Crystal record: LaFeGa3 (I4mm)

LaFeGa3 was modelled from LaNiGa3 (I4mm) by replacing Ni by Fe.

How was it computed?
We optimised the atoms and lattice with plane-wave r2SCAN in VASP, keeping the symmetry. For comparison we relaxed it with PBEsol (GPAW) and the machine-learned potential PET-OMat-S.

Computing times, on virtual CPUs of a shared Intel Xeon server
Method | k-points | One run
r2SCAN (VASP) | 9×9×9 | not given
r2SCAN (GPAW) | 9×9×9 | 4.9 min on 8 CPUs
PBEsol (GPAW) | 9×9×9 | 3.9 min on 2 CPUs
MS-B86bl (VASP) | 9×9×9 | not given
PET-OMat-S | n/a | under 1 s on 1 CPU
PBEsol+DMFT (w2dynamics) | 10×10×10 | not given
One run is the wall time to compute the 5-atom cell from scratch, at fixed geometry with those k-points, plus any analysis of its bands, orbitals and charges, which differs between methods. DMFT's k-points and times are for primitive cells, which can have fewer atoms, and one run covers its bands and all the iterations of its loop.

r2SCAN tends to overstate a metal's moments. The density of states is a broadened average over interpolated bands, and can be 20% or more from the value at the Fermi level itself. Bulk LaFeGa3 was computed with parallel spins. At its relaxed geometry under PBEsol, the lower of two antiparallel starts ends within 15 meV per magnetic atom, so the true order is left open. That test may not hold for r2SCAN, which finds much larger moments.

Where are the atoms?
data_LaFeGa3
_symmetry_space_group_name_H-M 'I4mm'
_symmetry_Int_Tables_number 107
_cell_length_a 4.234
_cell_length_b 4.234
_cell_length_c 10.87
_cell_angle_alpha 90
_cell_angle_beta 90
_cell_angle_gamma 90
loop_
_atom_site_label
_atom_site_fract_x
_atom_site_fract_y
_atom_site_fract_z
Fe1 0 0 0.6314
Ga1 0 0 0.4049
Ga2 0 0.5 0.2538
La1 0 0 0.9962

What does the calculation predict?
Formation energy (eV/atom): r2SCAN gives −0.411, PBEsol gives −0.391, PET-OMat-S gives −0.372
Spin moment per atom (μB): r2SCAN gives 0.54, PBEsol gives 0.40
Volume per atom (Å³): r2SCAN gives 19.49, PBEsol gives 18.84, PET-OMat-S gives 19.59
Bulk modulus (GPa): PET-OMat-S gives 67
Density of states at E_F (states/eV per atom): r2SCAN gives 0.47, PBEsol gives 1.00

It has no band gap in r2SCAN. Dynamical mean-field theory (PBEsol+DMFT in w2dynamics; U = 6.6 eV and J = 0.82 eV on Fe d; no 4f states) describes the paramagnet at 600 K. Such results depend on U and J. The paramagnet is a metal whose quasiparticles are damped, so its mass enhancement is rough. It has a mass enhancement of 3.1 and unscreened d moments of up to 1.9 μB.

What is known of its stability?
At 0 K, PET-OMat-S finds no imaginary vibration in a supercell of 40 atoms.